Relaxed structures: In3NPAs

In In3NPAs, one N atom in 4 was replaced by C, O or S. All runs used one cell of 24 atoms, in which the atoms and the lattice relaxed.

In3NPAs (P3m1), relaxed in PBE (VASP):
{"group": "P3m1", "cell": {"a": 4.046, "c": 10.062}, "sites": [["As", "1b", "1/3", "2/3", 0.6832], ["In", "1a", 0, 0, 0.222], ["In", "1b", "1/3", "2/3", 0.9497], ["In", "1c", "2/3", "1/3", 0.5721], ["N", "1a", 0, 0, 0.0041], ["P", "1c", "2/3", "1/3", 0.3189]]}

C substituting for N in In3NPAs (P3m1), 1 in 4, relaxed in PBE (VASP):
{"group": "P3m1", "cell": {"a": 8.023, "c": 10.203}, "sites": [["As", "1b", "1/3", "2/3", 0.687], ["As", "3d", 0.3398, 0.1699, 0.6847], ["C", "1a", 0, 0, 0.0049], ["In", "1a", 0, 0, 0.2214], ["In", "1b", "1/3", "2/3", 0.9513], ["In", "1c", "2/3", "1/3", 0.5598], ["In", "3d", 0.0034, 0.5017, 0.2189], ["In", "3d", 0.1661, 0.3322, 0.5711], ["In", "3d", 0.3268, 0.1634, 0.9524], ["N", "3d", 0.001, 0.5005, 0.0043], ["P", "1c", "2/3", "1/3", 0.3128], ["P", "3d", 0.1668, 0.3336, 0.3229]]}

O substituting for N in In3NPAs (P3m1), 1 in 4, relaxed in PBE (VASP):
24
Lattice="4.0739 -7.0562 0 -8.3233 -0.1013 -0.0348 -0.0425 -0.0246 -9.9404" pbc="T T T"
In -4.308 -2.474 -9.464
In 1.879 -5.933 -9.44
In -0.136 -2.443 -9.44
In -1.593 -5.611 -9.276
As 2.03 -5.904 -6.764
As -4.23 -2.429 -6.773
As -0.036 -2.326 -6.764
As -2.162 -5.939 -6.717
In -2.162 -1.235 -5.756
In -4.265 -4.786 -5.694
In -0.055 -4.723 -5.742
In -6.289 -1.281 -5.694
P -0.05 -4.72 -3.188
P -2.2 -1.257 -3.203
P -4.239 -4.819 -3.11
P -6.304 -1.242 -3.11
In -0.152 -0.075 -2.271
In -0.136 -7.083 -2.239
In -2.14 -3.613 -2.239
In 2.001 -3.536 -2.194
O -0.527 -0.291 -0.16
N -0.025 -7.023 -0.044
N 1.972 -3.552 -0.012
N -2.032 -3.546 -0.044

S substituting for N in In3NPAs (P3m1), 1 in 4, relaxed in PBE (VASP):
{"group": "P3m1", "cell": {"a": 8.288, "c": 10.043}, "sites": [["As", "1b", "1/3", "2/3", 0.6864], ["As", "3d", 0.3354, 0.1677, 0.6753], ["In", "1a", 0, 0, 0.2535], ["In", "1b", "1/3", "2/3", 0.9545], ["In", "1c", "2/3", "1/3", 0.5693], ["In", "3d", 0.1693, 0.3386, 0.578], ["In", "3d", 0.3809, 0.1904, 0.9397], ["In", "3d", 0.5014, 0.0028, 0.2229], ["N", "3d", 0.5066, 0.0133, 0.0041], ["P", "1c", "2/3", "1/3", 0.3163], ["P", "3d", 0.1703, 0.3406, 0.3206], ["S", "1a", 0, 0, 0.9981]]}
